Relaxed structures: Cd3ZnTe4

In Cd3ZnTe4, a fraction x of the Te atoms was replaced by Se. Every composition used one cell of 8 atoms with 4 of these sites, and the atoms and the lattice relaxed.

Cd3ZnTe3Se (R3m), relaxed in PBE (Quantum ESPRESSO):
{"group": "R3m", "cell": {"a": 9.076, "c": 11.066}, "sites": [["Cd", "9b", 0.0103, 0.5052, 0.996], ["Se", "3a", 0, 0, 0.2398], ["Te", "9b", 0.1741, 0.3481, 0.5871], ["Zn", "3a", 0, 0, 0.0108]]}

Cd3ZnTe2Se2 (Cmm2), relaxed in PBE (Quantum ESPRESSO):
{"group": "Cmm2", "cell": {"a": 8.888, "b": 8.949, "c": 6.285}, "sites": [["Cd", "2b", 0, 0.5, 0.9864], ["Cd", "4c", 0.25, 0.25, 0.5184], ["Se", "4d", 0.2385, 0, 0.7604], ["Te", "4e", 0, 0.2386, 0.238], ["Zn", "2a", 0, 0, 0.9798]]}

Cd3ZnTeSe3 (R3m), relaxed in PBE (Quantum ESPRESSO):
{"group": "R3m", "cell": {"a": 8.741, "c": 10.773}, "sites": [["Cd", "9b", 0.0102, 0.5051, 0.996], ["Se", "9b", 0.0156, 0.5078, 0.7466], ["Te", "3a", 0, 0, 0.7624], ["Zn", "3a", 0, 0, 0.01]]}
